Co10NiCu (P3m1)

The starting structure is that of Co (P6_3/mmc), with 1/12 of the Co replaced by Ni and 1/12 of the Co replaced by Cu in one ordered arrangement.

GPAW relaxed the cell in PBE, with GPAW's PBE PAW data sets, plane waves to 650 eV, Gaussian smearing of 0.1 eV. A copy was also relaxed with the machine-learned potential MACE-MPA-0.

Computing times, on virtual CPUs of a shared server
Method | k-points | One run
PBE (GPAW) | 14×14×1 | 11 min on 8 CPUs
MACE-MPA-0 | n/a | under 1 s on 1 CPU
One run is the wall time to compute the 12-atom cell from scratch, at fixed geometry with those k-points, plus any analysis of its bands, orbitals and charges, which differs between methods.

The spins were started parallel, and another order may lie lower. The k-mesh alone can make changes of about 3% in the density of states, so its trend here is hardly resolved.

data_Co10NiCu
_symmetry_space_group_name_H-M 'P3m1'
_symmetry_Int_Tables_number 156
_cell_length_a 2.502
_cell_length_b 2.502
_cell_length_c 24.439
_cell_angle_alpha 90
_cell_angle_beta 90
_cell_angle_gamma 120
loop_
_atom_site_label
_atom_site_fract_x
_atom_site_fract_y
_atom_site_fract_z
Co1 0.3333 0.6667 0.0436
Co2 0.6667 0.3333 0.1253
Co3 0.3333 0.6667 0.2088
Co4 0.6667 0.3333 0.2909
Co5 0.3333 0.6667 0.374
Co6 0.6667 0.3333 0.4559
Co7 0.3333 0.6667 0.5398
Co8 0.6667 0.3333 0.6207
Co9 0.6667 0.3333 0.796
Co10 0.3333 0.6667 0.8764
Ni1 0.6667 0.3333 0.9602
Cu1 0.3333 0.6667 0.7083

Method | Formation energy (eV/atom) | Spin moment per atom (μB) | Volume per atom (Å³) | Bulk modulus (GPa)
PBE | 0.020 | 1.44 | 11.04 | n/a
MACE-MPA-0 | 0.019 | n/a | 10.97 | 193

It has no band gap in PBE, and the states at the Fermi level are mainly Co d. In Quantum ESPRESSO, PBE converged to another spin state.

At 0 K, MACE-MPA-0 finds no imaginary vibration at the zone centre.